Relaxed structures: In3P2As

In In3P2As, a fraction x of the As atoms was replaced by Sb. Every composition used one cell of 12 atoms with 2 of these sites, and the atoms and the lattice relaxed.

In3P2As (Cm), relaxed in HSE06:
{"group": "Cm", "cell": {"a": 21.931, "b": 4.221, "c": 7.313, "beta": 109.47}, "sites": [["As", "2a", 0.0423, 0, 0.3736], ["As", "2a", 0.3745, 0, 0.375], ["In", "2a", 0.0014, 0.5, 0.5086], ["In", "2a", 0.1672, 0.5, 0.0007], ["In", "2a", 0.1691, 0, 0.5025], ["In", "2a", 0.3311, 0.5, 0.5029], ["In", "2a", 0.3326, 0, 0.9938], ["In", "2a", 0.4986, 0.5, 0.9918], ["P", "2a", 0.0425, 0.5, 0.8782], ["P", "2a", 0.2079, 0.5, 0.3744], ["P", "2a", "5/24", 0, 0.8753], ["P", "2a", 0.3743, 0.5, 0.8733]]}

In6P4SbAs (Cm), relaxed in r2SCAN:
{"group": "Cm", "cell": {"a": 22.214, "b": 4.276, "c": 7.41, "beta": 109.42}, "sites": [["As", "2a", 0.0432, 0, 0.3715], ["In", "2a", 0.0079, 0.5, 0.5171], ["In", "2a", 0.1679, 0, 0.4994], ["In", "2a", 0.1684, 0.5, 0.003], ["In", "2a", 0.3271, 0.5, 0.5117], ["In", "2a", 0.3301, 0, 0.9796], ["In", "2a", 0.4985, 0.5, 0.9903], ["P", "2a", 0.0442, 0.5, 0.8832], ["P", "2a", 0.206, 0.5, 0.3747], ["P", "2a", 0.2069, 0, 0.8706], ["P", "2a", 0.3742, 0.5, 0.8739], ["Sb", "2a", 0.3756, 0, 0.3751]]}

In6P4SbAs (Cm), relaxed in PBEsol:
{"group": "Cm", "cell": {"a": 22.109, "b": 4.255, "c": 7.376, "beta": 109.41}, "sites": [["As", "2a", 0.4569, 0.5, 0.6289], ["In", "2a", 0.0016, 0, 0.0103], ["In", "2a", 0.17, 0.5, 0.0209], ["In", "2a", 0.1731, 0, 0.4882], ["In", "2a", 0.3315, 0, 0.9969], ["In", "2a", 0.3321, 0.5, 0.5006], ["In", "2a", 0.4918, 0, 0.482], ["P", "2a", 0.1258, 0, 0.1261], ["P", "2a", 0.2932, 0.5, 0.1295], ["P", "2a", 0.2941, 0, 0.6255], ["P", "2a", 0.4556, 0, 0.1161], ["Sb", "2a", 0.1243, 0.5, 0.6251]]}

In6P4SbAs (Cm), relaxed in HSE06:
{"group": "Cm", "cell": {"a": 22.202, "b": 4.27, "c": 7.406, "beta": 109.45}, "sites": [["As", "2a", 0.0432, 0, 0.3717], ["In", "2a", 0.0078, 0.5, 0.517], ["In", "2a", 0.168, 0, 0.4996], ["In", "2a", 0.1684, 0.5, 0.0029], ["In", "2a", 0.3271, 0.5, 0.5116], ["In", "2a", 0.3302, 0, 0.9797], ["In", "2a", 0.4985, 0.5, 0.9903], ["P", "2a", 0.0442, 0.5, 0.883], ["P", "2a", 0.206, 0.5, 0.3747], ["P", "2a", 0.207, 0, 0.8708], ["P", "2a", 0.3742, 0.5, 0.8738], ["Sb", "2a", 0.3755, 0, 0.3751]]}

In3P2Sb (Cm), relaxed in PBEsol:
{"group": "Cm", "cell": {"a": 22.359, "b": 4.305, "c": 7.473, "beta": 109.38}, "sites": [["In", "2a", 0.0049, 0.5, 0.5312], ["In", "2a", 0.1687, 0.5, 0.0028], ["In", "2a", 0.1736, 0, 0.5066], ["In", "2a", 0.3264, 0.5, 0.5068], ["In", "2a", 0.3312, 0, 0.9801], ["In", "2a", 0.4953, 0.5, 0.9754], ["P", "2a", 0.0444, 0.5, 0.8882], ["P", "2a", 0.2071, 0.5, 0.3735], ["P", "2a", 0.2085, 0, 0.8746], ["P", "2a", 0.3723, 0.5, 0.8666], ["Sb", "2a", 0.0431, 0, 0.3704], ["Sb", "2a", 0.3745, 0, 0.3738]]}

In3P2Sb (Cm), relaxed in HSE06:
{"group": "Cm", "cell": {"a": 22.428, "b": 4.325, "c": 7.494, "beta": 109.39}, "sites": [["In", "2a", 0.0045, 0.5, 0.5286], ["In", "2a", 0.1686, 0.5, 0.0024], ["In", "2a", 0.1733, 0, 0.5057], ["In", "2a", 0.3267, 0.5, 0.5071], ["In", "2a", 0.3316, 0, 0.9815], ["In", "2a", 0.4958, 0.5, 0.9767], ["P", "2a", 0.0441, 0.5, 0.8861], ["P", "2a", 0.2072, 0.5, 0.3737], ["P", "2a", 0.2086, 0, 0.8744], ["P", "2a", 0.3726, 0.5, 0.8676], ["Sb", "2a", 0.043, 0, 0.3713], ["Sb", "2a", 0.374, 0, 0.3748]]}
